Relaxed structures: Ga2Al4N3As3

A uniaxial stress strained Ga2Al4N3As3 along [1-100]. Positive strain is tensile. Indices refer to the conventional cell of the ordered crystal (P3m1). The atoms and the rest of the lattice relaxed, so that the only stress is the imposed one.

Ga2Al4N3As3 (P3m1), -1.6% uniaxial strain along [1-100], relaxed in PBEsol (VASP):
{"group": "Cm", "cell": {"a": 6.041, "b": 3.566, "c": 17.906, "beta": 90.02}, "sites": [["Al", "2a", 0.0003, 0, 0.1352], ["Al", "2a", 0.3311, 0, 0.3366], ["Al", "2a", 0.3314, 0, 0.6697], ["Al", "2a", 0.3339, 0, 0.0035], ["As", "2a", 0.3356, 0, 0.5334], ["As", "2a", 0.3385, 0, 0.1994], ["As", "2a", 0.4937, 0.5, 0.7323], ["Ga", "2a", 0.0025, 0, 0.87], ["Ga", "2a", 0.4979, 0.5, 0.4706], ["N", "2a", 0.0008, 0, 0.0297], ["N", "2a", 0.3362, 0, 0.8983], ["N", "2a", 0.498, 0.5, 0.3612]]}

Ga2Al4N3As3 (P3m1), -0.8% uniaxial strain along [1-100], relaxed in PBEsol (VASP):
{"group": "Cm", "cell": {"a": 6.09, "b": 3.556, "c": 17.878, "beta": 90.01}, "sites": [["Al", "2a", 0, 0, 0.1353], ["Al", "2a", 0.3322, 0, 0.3366], ["Al", "2a", 0.3324, 0, 0.6699], ["Al", "2a", 0.3335, 0, 0.0037], ["As", "2a", 0.3346, 0, 0.5334], ["As", "2a", 0.3359, 0, 0.1992], ["As", "2a", 0.4969, 0.5, 0.7322], ["Ga", "2a", 0.0012, 0, 0.8702], ["Ga", "2a", 0.4991, 0.5, 0.4706], ["N", "2a", 0.0004, 0, 0.0297], ["N", "2a", 0.3346, 0, 0.8983], ["N", "2a", 0.4992, 0.5, 0.3612]]}

Ga2Al4N3As3 (P3m1), +0.8% uniaxial strain along [1-100], relaxed in PBEsol (VASP):
{"group": "Cm", "cell": {"a": 6.188, "b": 3.534, "c": 17.819, "beta": 90.0}, "sites": [["Al", "2a", 0.1655, 0.5, 0.3365], ["Al", "2a", 0.1661, 0.5, 0.6702], ["Al", "2a", 0.1665, 0.5, 0.0038], ["Al", "2a", 0.4999, 0.5, 0.1355], ["As", "2a", 0.1679, 0.5, 0.5332], ["As", "2a", 0.1689, 0.5, 0.1988], ["As", "2a", 0.4974, 0.5, 0.732], ["Ga", "2a", 0.0011, 0, 0.8704], ["Ga", "2a", 0.4992, 0.5, 0.4709], ["N", "2a", 0.0004, 0, 0.0295], ["N", "2a", 0.1677, 0.5, 0.8982], ["N", "2a", 0.4994, 0.5, 0.361]]}

Ga2Al4N3As3 (P3m1), +1.6% uniaxial strain along [1-100], relaxed in PBEsol (VASP):
{"group": "Cm", "cell": {"a": 6.237, "b": 3.524, "c": 17.788, "beta": 90.0}, "sites": [["Al", "2a", 0, 0, 0.8644], ["Al", "2a", 0.164, 0.5, 0.6635], ["Al", "2a", 0.1655, 0.5, 0.3296], ["Al", "2a", 0.1662, 0.5, 0.9961], ["As", "2a", 0.1689, 0.5, 0.4669], ["As", "2a", 0.171, 0.5, 0.8015], ["As", "2a", 0.495, 0.5, 0.2681], ["Ga", "2a", 0.0025, 0, 0.1295], ["Ga", "2a", 0.4984, 0.5, 0.529], ["N", "2a", 0.0009, 0, 0.9706], ["N", "2a", 0.1686, 0.5, 0.1018], ["N", "2a", 0.4989, 0.5, 0.639]]}

Ga2Al4N3As3 (P3m1), +1.6% uniaxial strain along [1-100], other dimensions held, relaxed in PBEsol (VASP):
{"group": "Cm", "cell": {"a": 6.237, "b": 3.544, "c": 17.851, "beta": 90.0}, "sites": [["Al", "2a", 0.1647, 0.5, 0.3365], ["Al", "2a", 0.1659, 0.5, 0.6704], ["Al", "2a", 0.1661, 0.5, 0.0038], ["Al", "2a", 0.4999, 0.5, 0.1356], ["As", "2a", 0.1685, 0.5, 0.533], ["As", "2a", 0.1698, 0.5, 0.1985], ["As", "2a", 0.4964, 0.5, 0.7316], ["Ga", "2a", 0.0017, 0, 0.8704], ["Ga", "2a", 0.499, 0.5, 0.4711], ["N", "2a", 0.0007, 0, 0.0296], ["N", "2a", 0.1679, 0.5, 0.8983], ["N", "2a", 0.4993, 0.5, 0.3612]]}
